Hexagonal Ca3Au2AgTl3 from first principles

This crystal was modelled from Ca3Au2AgIn3 (P-62m) by replacing In by Tl.

How was it computed?
VASP relaxed the cell in r2SCAN, with PBE PAW potentials (Ca_sv, Ag, Au, Tl_d), a 450 eV cutoff, Gaussian smearing of 0.1 eV. A copy was also relaxed with PBEsol (VASP), the machine-learned potential PET-OMAD-S and SG4 (VASP).

Computing times, on virtual CPUs of a shared Intel Xeon server
Method | k-points | One run
r2SCAN (VASP) | 5×5×8 | 4.8 min on 2 CPUs
PBEsol (VASP) | 5×5×8 | 2.5 min on 1 CPU
SG4 (VASP) | 5×5×8 | 3.5 min on 1 CPU
SCAN (VASP) | 5×5×8 | 8.6 min on 2 CPUs
PET-OMAD-S | n/a | under 1 s on 1 CPU
One run is the wall time to compute the 9-atom cell from scratch, at fixed geometry with those k-points, plus any analysis of its bands, orbitals and charges, which differs between methods.

SG4 is a GGA for solids, built on the semiclassical atom's expansion to fourth order. The density of states is a broadened average over interpolated bands, and can be 20% or more from the value at the Fermi level itself.

Where are the atoms?
The crystal is hexagonal, P-62m (No. 189), with a = 8.137 Å, c = 3.856 Å. Its sites are Ca 3f (0, 0.5981, 0); Ag 1a (0, 0, 0); Tl 3g (0, 0.2689, 1/2); Au 2d (1/3, 2/3, 1/2).

What is known of its stability?
At 0 K, PET-OMAD-S finds no imaginary vibration in a supercell of 18 atoms.

What does the calculation predict?
Property | Method and value
Formation energy (eV/atom) | r2SCAN gives −0.545, PBEsol gives −0.512, PET-OMAD-S gives −0.508, SG4 gives −0.472
Volume per atom (Å³) | r2SCAN gives 24.56, PBEsol gives 23.76, PET-OMAD-S gives 23.65, SG4 gives 23.79
Bulk modulus (GPa) | PET-OMAD-S gives 51
Density of states at E_F (states/eV per atom) | r2SCAN gives 0.52, PBEsol gives 0.55, SG4 gives 0.54

It has no band gap in r2SCAN. With 6×6×11 k-points in place of 5×5×8, r2SCAN gives a density of states at E_F of 0.58 states/eV per atom.